Computed properties of Co4GaGe3 (Pmc21)

The starting structure is that of Ni4GaGe3 (Pmc2_1), with Ni replaced by Co.

The geometry is from PBE (VASP, 500 eV cutoff) under symmetry constraints. Single-point runs followed with MS2 (GPAW). Values from the machine-learned potential PET-OMat-S follow a separate relaxation.

Computing times, on virtual CPUs of a shared server
Method | k-points | One run
PBE (VASP) | 8×3×6 | not given
MS2 (GPAW) | 8×3×6 | 6.1 min on 8 CPUs
PET-OMat-S | n/a | under 1 s on 1 CPU
One run is the wall time to compute the 16-atom cell from scratch, at fixed geometry with those k-points, plus any analysis of its bands, orbitals and charges, which differs between methods.

The density of states is a broadened average over interpolated bands, and can be 20% or more from the value at the Fermi level itself. The properties listed below are for a state with no moment on Co.

Orthorhombic, Pmc21 (No. 26), with a = 3.794 Å, b = 11.273 Å, c = 4.974 Å
Co 2b (1/2, 0.2042, 0.142), 2a (0, 0.6999, 0.364), 2b (1/2, 0.0001, 0.381), 2a (0, 0.5012, 0.115)
Ga 2b (1/2, 0.1849, 0.637)
Ge 2a (0, 0.3137, 0.363), 2b (1/2, 0.5735, 0.379), 2a (0, 0.0726, 0.118)

Property | PBE | PET-OMat-S | MS2
Formation energy (eV/atom) | −0.205 | −0.211 | n/a
Volume per atom (Å³) | 13.30 | 13.34 | n/a
Bulk modulus (GPa) | n/a | 142 | n/a
Density of states within 0.4 eV of E_F (states/eV per atom) | 0.84 | n/a | 0.72

It has no band gap in PBE, and the states at the Fermi level are mainly Co d.

At 0 K, PET-OMat-S finds no imaginary vibration in a supercell of 64 atoms.